Cubic Dy12Mn6Al from first principles

The starting structure is that of Y12Ni6In (Im-3), with Y replaced by Dy, Ni replaced by Mn, and In replaced by Al.

VASP relaxed the atoms and the lattice in PBE, with PBE PAW potentials (Al, Mn_pv, Dy_3), a 520 eV cutoff, Gaussian smearing of 0.1 eV and 4×4×4 k-points along the computed cell's own vectors. The spins are collinear and spin–orbit coupling is left out, so no moment has an orbital part. An atom's moment is the part within a sphere round it, so the atoms' moments needn't add up to the cell's. In a test, such moments on V to Ni lay typically 0.2 to 0.4 μB from measured ordered moments. In a test, a search of spin orders like the one below ended with antiparallel spins for three in four known antiferromagnets, and with parallel ones for seven in eight ferromagnets.

Computing times, on virtual CPUs of a shared Intel Xeon server
Method | k-points | Work | Runs | Total CPU time
PBE (VASP) | 4×4×4 | 1 cell of 19 atoms, relaxed | 4 | 3.1 h
A total includes any relaxation, mostly from another method's geometry, and further runs for band edges, spin states, other properties or references, whose cells and meshes can differ.

The 4f electrons of Dy are frozen in the core, as in Dy³⁺, so no computed moment includes theirs. By Hund's rules the free ion has 10 μB, from spin and orbit together, and a crystal's field can lower that. The PBE formation energy is against the pure elements, each relaxed by the same method, and has no fitted corrections. In a test on known compounds, such values lay typically 0.05 eV per atom from measured enthalpies, and over 0.18 in one case of ten.

The crystal is cubic (Im-3). Its 19-atom cell in JSON:
{"lattice_angstrom": [[-4.8416, 4.8416, 4.8416], [4.8416, -4.8416, 4.8416], [4.8416, 4.8416, -4.8416]], "species": ["Al", "Mn", "Mn", "Mn", "Mn", "Mn", "Mn", "Dy", "Dy", "Dy", "Dy", "Dy", "Dy", "Dy", "Dy", "Dy", "Dy", "Dy", "Dy"], "fractional": [[0.0, 0.0, 0.0], [0.892, 0.392, 0.5], [0.108, 0.608, 0.5], [0.392, 0.5, 0.892], [0.608, 0.5, 0.108], [0.5, 0.892, 0.392], [0.5, 0.108, 0.608], [0.8042, 0.7077, 0.5118], [0.1958, 0.2923, 0.4882], [0.1958, 0.7077, 0.9035], [0.8042, 0.2923, 0.0965], [0.7077, 0.5118, 0.8042], [0.2923, 0.4882, 0.1958], [0.7077, 0.9035, 0.1958], [0.2923, 0.0965, 0.8042], [0.5118, 0.8042, 0.7077], [0.4882, 0.1958, 0.2923], [0.0965, 0.8042, 0.2923], [0.9035, 0.1958, 0.7077]]}

Spin moments in μB, without the 4f electrons of Dy, in the same order of atoms:
PBE: 0.00 1.42 1.42 1.42 1.42 1.42 1.42 −0.05 −0.05 −0.05 −0.05 −0.05 −0.05 −0.05 −0.05 −0.05 −0.05 −0.05 −0.05

Property | Method and value
Net spin moment of the 19-atom cell, without the 4f electrons of Dy | PBE gives 8.18 μB
Formation energy | PBE gives 0.063 eV/atom
Volume | PBE gives 23.89 Å³ per atom

In PBE the state given has parallel spins, and no gap or one of under 0.1 eV. Its spins started with sizes of 4 μB on Mn. The crystal was first relaxed from a start with parallel spins, and two other patterns of signs were then tried at that geometry. The first state is the one given. The nearest other had antiparallel spins that don't cancel, with a net moment of 3.09 μB for this cell, and lay 10 meV per atom of Mn above it. So small a difference leaves the true order open. The relaxation kept the symmetry of the atoms and their starting spins. Any distortions of under 0.02 Å were then averaged out.

As the formation energy is positive, the crystal is unstable against its elements in this method.